Relaxed structures: CuInF4

In CuInF4, every In atom was replaced by Ga or Tl. Each began in the structure of CuInF4, and the atoms and the lattice relaxed within its symmetry.

CuInF4 (R-3m), spin-polarized, unstable to distortion according to a learned potential, relaxed in PBEsol (VASP):
{"group": "R-3m", "cell": {"a": 3.791, "c": 17.58}, "sites": [["Cu", "3a", 0, 0, 0], ["F", "6c", 0, 0, 0.1343], ["F", "6c", 0, 0, 0.3808], ["In", "3b", 0, 0, 0.5]]}

CuInF4 (R-3m), spin-polarized, unstable to distortion according to a learned potential, relaxed in vdW-DF-cx (SIESTA):
{"group": "R-3m", "cell": {"a": 3.841, "c": 17.683}, "sites": [["Cu", "3a", 0, 0, 0], ["F", "6c", 0, 0, 0.1336], ["F", "6c", 0, 0, 0.3802], ["In", "3b", 0, 0, 0.5]]}

CuGaF4 (R-3m), unstable to distortion according to a learned potential, relaxed in PBEsol (VASP):
{"group": "R-3m", "cell": {"a": 3.658, "c": 16.804}, "sites": [["Cu", "3a", 0, 0, 0], ["F", "6c", 0, 0, 0.1391], ["F", "6c", 0, 0, 0.3884], ["Ga", "3b", 0, 0, 0.5]]}

CuGaF4 (R-3m), unstable to distortion according to a learned potential, relaxed in vdW-DF-cx (SIESTA):
{"group": "R-3m", "cell": {"a": 3.699, "c": 16.94}, "sites": [["Cu", "3a", 0, 0, 0], ["F", "6c", 0, 0, 0.1387], ["F", "6c", 0, 0, 0.3877], ["Ga", "3b", 0, 0, 0.5]]}

CuTlF4 (R-3m), spin-polarized, unstable to distortion according to a learned potential, relaxed in vdW-DF-cx (SIESTA):
{"group": "R-3m", "cell": {"a": 4.008, "c": 17.128}, "sites": [["Cu", "3a", 0, 0, 0], ["F", "6c", 0, 0, 0.1223], ["F", "6c", 0, 0, 0.3694], ["Tl", "3b", 0, 0, 0.5]]}

CuGaF4 (R-3m), held on the lattice of CuInF4, relaxed in PBEsol (VASP):
{"group": "R-3m", "cell": {"a": 3.791, "c": 17.581}, "sites": [["Cu", "3a", 0, 0, 0], ["F", "6c", 0, 0, 0.1405], ["F", "6c", 0, 0, 0.3932], ["Ga", "3b", 0, 0, 0.5]]}

CuGaF4 (R-3m), held on the lattice of CuInF4, relaxed in vdW-DF-cx (SIESTA):
{"group": "R-3m", "cell": {"a": 3.841, "c": 17.684}, "sites": [["Cu", "3a", 0, 0, 0], ["F", "6c", 0, 0, 0.1399], ["F", "6c", 0, 0, 0.3921], ["Ga", "3b", 0, 0, 0.5]]}
